Relaxed structures: W2Se3Te

In W2Se3Te, one Se atom in 12 (site 6 of 6) was replaced by As, Sb or I. All runs used one cell of 24 atoms, in which the atoms and the lattice relaxed.

W2Se3Te (P1), relaxed in r2SCAN+D3(BJ)-ATM:
24
Lattice="1.1996 -3.362 -5.6871 -1.1993 -3.3596 5.6858 -12.7088 1.6798 -5.6064" pbc="T T T"
Se -10.155 -1.682 -9.045
W -8.939 -1.681 -6.831
Te -10.98 -3.362 -6.244
Te -10.98 -0.001 -6.243
Se -3.901 -1.681 -5.758
Se -7.56 -3.362 -5.525
W -2.482 -3.361 -4.498
W -9.546 -3.361 -3.941
W -9.547 0 -3.94
Se -11.355 -1.681 -3.358
Te -4.717 -3.361 -2.962
Te -4.717 0 -2.962
Se -8.12 -5.042 -2.678
Se -8.12 -1.681 -2.677
Se -1.304 -3.361 -2.251
W -3.086 -5.041 -1.599
W -3.086 -1.681 -1.598
W -10.138 -1.68 -1.145
Se -5.1 -1.68 -0.072
Se -8.76 -3.361 0.161
Se -1.861 -5.041 0.624
Se -1.861 -1.68 0.624
W -3.682 -3.36 1.188
Se -2.503 -3.36 3.435

As substituting for Se (site 6 of 6) in W2Se3Te (P1), 1 in 12, relaxed in r2SCAN+D3(BJ):
24
Lattice="1.2045 -3.3638 -5.6859 -1.2028 -3.3598 5.6839 -12.4585 1.6822 -5.5427" pbc="T T T"
Se -9.976 -1.687 -9.004
W -8.754 -1.677 -6.807
Te -10.772 -3.366 -6.18
Te -10.778 0 -6.179
Se -3.823 -1.679 -5.748
Se -7.408 -3.359 -5.475
W -2.403 -3.36 -4.49
W -9.377 -3.336 -3.846
W -9.377 -0.031 -3.847
As -11.24 -1.684 -3.323
Te -4.636 -3.36 -2.952
Te -4.637 0.003 -2.952
Se -7.937 -5.044 -2.622
Se -7.911 -1.682 -2.616
Se -1.233 -3.358 -2.241
W -3.009 -5.041 -1.586
W -3.01 -1.678 -1.585
W -9.952 -1.683 -1.146
Se -5.026 -1.677 -0.063
Se -8.607 -3.365 0.212
Se -1.788 -5.037 0.636
Se -1.789 -1.678 0.637
W -3.607 -3.358 1.197
Se -2.434 -3.357 3.442

As substituting for Se (site 6 of 6) in W2Se3Te (P1), 1 in 12, relaxed in rVV10:
24
Lattice="1.2256 -3.422 -5.7866 -1.2231 -3.4153 5.7832 -12.5512 1.7112 -5.6141" pbc="T T T"
Se -10.044 -1.717 -9.139
W -8.81 -1.704 -6.892
Te -10.867 -3.424 -6.272
Te -10.874 0 -6.269
Se -3.867 -1.709 -5.845
Se -7.427 -3.415 -5.553
W -2.419 -3.418 -4.564
W -9.438 -3.391 -3.91
W -9.439 -0.034 -3.909
As -11.33 -1.713 -3.359
Te -4.691 -3.417 -2.999
Te -4.694 0.003 -2.997
Se -7.984 -5.129 -2.649
Se -7.957 -1.71 -2.641
Se -1.227 -3.415 -2.277
W -3.035 -5.127 -1.608
W -3.037 -1.706 -1.607
W -10.03 -1.71 -1.132
Se -5.091 -1.705 -0.06
Se -8.648 -3.421 0.234
Se -1.79 -5.12 0.653
Se -1.792 -1.707 0.655
W -3.645 -3.415 1.222
Se -2.448 -3.412 3.507

As substituting for Se (site 6 of 6) in W2Se3Te (P1), 1 in 12, relaxed in r2SCAN+D3(BJ)-ATM:
24
Lattice="1.2057 -3.3678 -5.6913 -1.2051 -3.3667 5.6907 -12.6287 1.6841 -5.5813" pbc="T T T"
Se -10.114 -1.688 -9.041
W -8.88 -1.682 -6.852
Te -10.898 -3.37 -6.209
Te -10.903 -0.001 -6.209
Se -3.86 -1.681 -5.761
Se -7.544 -3.364 -5.502
W -2.442 -3.365 -4.501
W -9.51 -3.346 -3.861
W -9.509 -0.027 -3.863
As -11.378 -1.687 -3.351
Te -4.678 -3.365 -2.964
Te -4.679 0.003 -2.964
Se -8.057 -5.053 -2.646
Se -8.035 -1.686 -2.643
Se -1.273 -3.364 -2.25
W -3.051 -5.049 -1.596
W -3.051 -1.681 -1.596
W -10.081 -1.688 -1.179
Se -5.066 -1.681 -0.07
Se -8.746 -3.373 0.191
Se -1.83 -5.046 0.628
Se -1.83 -1.681 0.628
W -3.648 -3.365 1.191
Se -2.476 -3.364 3.44

Sb substituting for Se (site 6 of 6) in W2Se3Te (P1), 1 in 12, relaxed in r2SCAN+D3(BJ):
24
Lattice="1.1962 -3.3698 -5.6899 -1.1966 -3.3716 5.6909 -12.6371 1.6853 -5.6025" pbc="T T T"
Se -10.094 -1.683 -9.037
W -8.836 -1.678 -6.87
Te -10.849 -3.367 -6.216
Te -10.861 -0.003 -6.216
Se -3.895 -1.682 -5.771
Se -7.504 -3.367 -5.503
W -2.481 -3.37 -4.513
W -9.465 -3.375 -3.854
W -9.467 0.006 -3.862
Sb -11.603 -1.686 -3.404
Te -4.71 -3.37 -2.974
Te -4.704 0 -2.976
Se -8.018 -1.684 -2.655
Se -7.999 -5.057 -2.641
Se -1.299 -3.371 -2.265
W -3.083 -5.054 -1.612
W -3.083 -1.687 -1.612
W -10.026 -1.696 -1.168
Se -5.092 -1.688 -0.081
Se -8.695 -3.377 0.192
Se -1.859 -5.062 0.608
Se -1.859 -1.68 0.608
W -3.668 -3.371 1.177
Se -2.5 -3.372 3.43

Sb substituting for Se (site 6 of 6) in W2Se3Te (P1), 1 in 12, relaxed in rVV10:
24
Lattice="1.217 -3.4209 -5.7886 -1.2173 -3.4175 5.7865 -12.7132 1.7072 -5.6673" pbc="T T T"
Se -10.103 -1.714 -9.158
W -8.887 -1.712 -6.897
Te -10.964 -3.421 -6.31
Te -10.965 -0.003 -6.311
Se -3.941 -1.708 -5.86
Se -7.48 -3.423 -5.583
W -2.498 -3.42 -4.579
W -9.494 -3.395 -3.961
W -9.493 -0.03 -3.961
Sb -11.691 -1.713 -3.446
Te -4.769 -3.419 -3.014
Te -4.763 0 -3.015
Se -8.059 -5.133 -2.682
Se -8.052 -1.711 -2.673
Se -1.292 -3.419 -2.294
W -3.11 -5.127 -1.628
W -3.109 -1.712 -1.627
W -10.101 -1.711 -1.131
Se -5.158 -1.711 -0.073
Se -8.697 -3.421 0.205
Se -1.86 -5.134 0.63
Se -1.86 -1.703 0.631
W -3.706 -3.418 1.208
Se -2.514 -3.417 3.499

Sb substituting for Se (site 6 of 6) in W2Se3Te (P1), 1 in 12, relaxed in r2SCAN+D3(BJ)-ATM:
24
Lattice="1.1984 -3.3765 -5.6993 -1.1988 -3.3774 5.6998 -12.7805 1.6881 -5.6366" pbc="T T T"
Se -10.198 -1.687 -9.069
W -8.941 -1.683 -6.9
Te -10.954 -3.374 -6.243
Te -10.964 -0.004 -6.244
Se -3.928 -1.686 -5.787
Se -7.612 -3.373 -5.53
W -2.516 -3.377 -4.528
W -9.573 -3.382 -3.878
W -9.574 0.006 -3.884
Sb -11.712 -1.689 -3.428
Te -4.746 -3.377 -2.986
Te -4.742 0 -2.988
Se -8.105 -5.066 -2.665
Se -8.125 -1.687 -2.679
Se -1.337 -3.377 -2.276
W -3.12 -5.064 -1.622
W -3.12 -1.69 -1.622
W -10.133 -1.696 -1.191
Se -5.127 -1.691 -0.087
Se -8.806 -3.382 0.174
Se -1.896 -5.071 0.6
Se -1.896 -1.684 0.6
W -3.706 -3.377 1.172
Se -2.54 -3.378 3.428

I substituting for Se (site 6 of 6) in W2Se3Te (P1), 1 in 12, relaxed in r2SCAN+D3(BJ):
24
Lattice="1.1941 -3.3642 -5.6999 -1.1933 -3.3637 5.6999 -12.6001 1.6834 -5.6092" pbc="T T T"
Se -10.064 -1.678 -9.046
W -8.829 -1.678 -6.836
Te -10.894 -0.003 -6.25
Te -10.888 -3.356 -6.249
Se -3.882 -1.683 -5.766
Se -7.431 -3.36 -5.525
W -2.463 -3.365 -4.506
W -9.423 -3.422 -3.962
W -9.422 0.063 -3.962
I -11.518 -1.682 -3.405
Te -4.693 -3.364 -2.962
Te -4.688 -0.002 -2.961
Se -7.983 -5.043 -2.671
Se -8.075 -1.677 -2.686
Se -1.28 -3.366 -2.257
W -3.063 -5.043 -1.596
W -3.061 -1.687 -1.597
W -10.031 -1.682 -1.068
Se -5.075 -1.684 -0.066
Se -8.623 -3.36 0.176
Se -1.835 -5.051 0.623
Se -1.838 -1.679 0.623
W -3.653 -3.366 1.191
Se -2.479 -3.364 3.446

I substituting for Se (site 6 of 6) in W2Se3Te (P1), 1 in 12, relaxed in rVV10:
24
Lattice="1.2138 -3.4198 -5.7947 -1.2129 -3.4206 5.7954 -12.7187 1.7123 -5.6844" pbc="T T T"
Se -10.168 -1.705 -9.184
W -8.904 -1.702 -6.935
Te -11.002 -3.411 -6.338
Te -11.01 -0.003 -6.339
Se -3.933 -1.711 -5.86
Se -7.477 -3.414 -5.601
W -2.485 -3.421 -4.579
W -9.507 -3.479 -4.011
W -9.506 0.065 -4.014
I -11.648 -1.709 -3.446
Te -4.755 -3.42 -3.009
Te -4.749 -0.002 -3.008
Se -8.038 -5.126 -2.698
Se -8.134 -1.705 -2.714
Se -1.276 -3.422 -2.292
W -3.094 -5.127 -1.618
W -3.092 -1.715 -1.62
W -10.126 -1.714 -1.068
Se -5.146 -1.713 -0.066
Se -8.686 -3.417 0.198
Se -1.84 -5.136 0.639
Se -1.844 -1.706 0.638
W -3.694 -3.422 1.213
Se -2.497 -3.42 3.507

I substituting for Se (site 6 of 6) in W2Se3Te (P1), 1 in 12, relaxed in r2SCAN+D3(BJ)-ATM:
24
Lattice="1.1963 -3.3707 -5.7104 -1.1958 -3.3715 5.711 -12.7395 1.6869 -5.6442" pbc="T T T"
Se -10.171 -1.682 -9.082
W -8.933 -1.676 -6.872
Te -10.987 -3.364 -6.278
Te -11.002 -0.005 -6.282
Se -3.911 -1.686 -5.78
Se -7.543 -3.368 -5.557
W -2.494 -3.371 -4.518
W -9.53 -3.437 -3.983
W -9.528 0.071 -3.992
I -11.624 -1.685 -3.43
Te -4.726 -3.371 -2.972
Te -4.722 -0.002 -2.971
Se -8.086 -5.055 -2.695
Se -8.186 -1.68 -2.714
Se -1.314 -3.373 -2.266
W -3.097 -5.054 -1.604
W -3.095 -1.69 -1.605
W -10.139 -1.694 -1.087
Se -5.106 -1.687 -0.069
Se -8.729 -3.369 0.158
Se -1.87 -5.061 0.619
Se -1.872 -1.683 0.619
W -3.687 -3.373 1.19
Se -2.515 -3.371 3.448
